Relaxed structures: CdSnAs2

Films of CdSnAs2 with (110) faces were cut to different thicknesses. Each has the bulk's composition, and bare surfaces. The in-plane lattice was held at the bulk's, and all atoms relaxed.

CdSnAs2 (I-42d), relaxed in PBE (CP2K):
{"group": "I-42d", "cell": {"a": 6.24, "c": 12.247}, "sites": [["As", "8d", 0.2477, 0.75, 0.625], ["Cd", "4a", 0, 0, 0], ["Sn", "4b", 0, 0, 0.5]]}

The (110) surface of CdSnAs2 (I-42d), 4.3 Å film, relaxed in PBE (CP2K):
8
Lattice="7.5479 0.0067 0 -2.395 7.1578 0 0 0 15.1627" pbc="T T F"
As 4.012 2.592 6.004
As -0.977 6.133 6.443
Sn 3.656 0.277 7.099
Cd 6.1 3.539 7.344
Cd 2.326 3.536 7.819
Sn 7.43 0.281 8.064
As 2.797 6.136 8.72
As 0.238 2.588 9.159

The (110) surface of CdSnAs2 (I-42d), 6.5 Å film, relaxed in PBE (CP2K):
12
Lattice="7.5479 0.0067 0 -2.395 7.1578 0 0 0 17.3185" pbc="T T F"
As 3.769 2.637 6.106
As -1.157 6.358 6.313
Cd 6.099 3.714 6.833
Sn 3.657 0.183 6.865
As 2.754 6.065 8.648
As 0.279 2.624 8.67
Cd 2.987 3.287 8.659
Sn -2.279 7.074 8.659
Cd 3.572 0.201 10.485
Sn 6.143 3.639 10.453
As -1.243 6.239 11.005
As 3.852 2.752 11.213

The (110) surface of CdSnAs2 (I-42d), 8.6 Å film, relaxed in PBE (CP2K):
16
Lattice="7.5479 0.0067 0 -2.395 7.1578 0 0 0 19.4742" pbc="T T F"
As 3.776 2.621 6.005
As -1.141 6.359 6.299
Cd 6.033 3.724 6.874
Sn 3.621 0.238 6.965
Cd 2.739 3.403 8.388
Sn -2.287 7.115 8.59
As 0.15 2.645 8.664
As 2.75 6.129 8.715
As 3.947 2.55 10.759
As -1.048 6.224 10.81
Sn -1.09 3.536 10.884
Cd 1.541 6.982 11.086
Sn 2.424 3.817 12.509
Cd 7.23 0.145 12.6
As 0.057 2.78 13.175
As 2.579 6.2 13.469
